Relaxed structures: LaNi2B2C

Films of LaNi2B2C with (100) faces were cut to different thicknesses. Each has the bulk's composition, and bare surfaces. Indices refer to the conventional cell of the ordered crystal (I4/mmm). The in-plane lattice was held at the bulk's, and all atoms relaxed.

The (100) surface of LaNi2B2C (I4/mmm), 3.8 Å film, relaxed in PBE (VASP):
12
Lattice="9.8368 0 0 0 3.7894 0 0 0 14.8947" pbc="T T F"
C 0 1.895 6.513
B 1.462 1.895 6.591
La 4.918 1.895 6.624
B 8.375 1.895 6.591
Ni 2.29 0 6.685
Ni 7.546 0 6.685
Ni 2.628 1.895 8.21
Ni 7.209 1.895 8.21
La 0 0 8.27
B 3.457 0 8.303
B 6.38 0 8.303
C 4.918 0 8.382

The (100) surface of LaNi2B2C (I4/mmm), 5.7 Å film, relaxed in PBE (VASP):
18
Lattice="9.8368 0 0 0 3.7894 0 0 0 16.7894" pbc="T T F"
C 0 1.895 6.401
B 1.452 1.895 6.576
La 4.918 1.895 6.562
B 8.385 1.895 6.576
Ni 2.314 0 6.715
Ni 7.523 0 6.715
La 0 0 8.395
B 3.421 0 8.395
C 4.918 0 8.395
B 6.416 0 8.395
Ni 2.476 1.895 8.395
Ni 7.361 1.895 8.395
Ni 2.314 0 10.074
Ni 7.523 0 10.074
B 1.452 1.895 10.214
La 4.918 1.895 10.227
B 8.385 1.895 10.214
C 0 1.895 10.388

The (100) surface of LaNi2B2C (I4/mmm), 7.6 Å film, relaxed in PBE (VASP):
24
Lattice="9.8368 0 0 0 3.7894 0 0 0 18.6841" pbc="T T F"
C 0 1.895 6.41
La 4.918 1.895 6.528
B 1.454 1.895 6.583
B 8.383 1.895 6.583
Ni 2.299 0 6.723
Ni 7.538 0 6.723
C 4.918 0 8.286
La 0 0 8.386
B 3.42 0 8.384
B 6.417 0 8.384
Ni 2.46 1.895 8.433
Ni 7.376 1.895 8.433
Ni 2.458 0 10.251
Ni 7.379 0 10.251
B 1.499 1.895 10.3
La 4.918 1.895 10.298
B 8.338 1.895 10.3
C 0 1.895 10.398
Ni 2.62 1.895 11.961
Ni 7.217 1.895 11.961
B 3.464 0 12.101
B 6.372 0 12.101
La 0 0 12.156
C 4.918 0 12.274
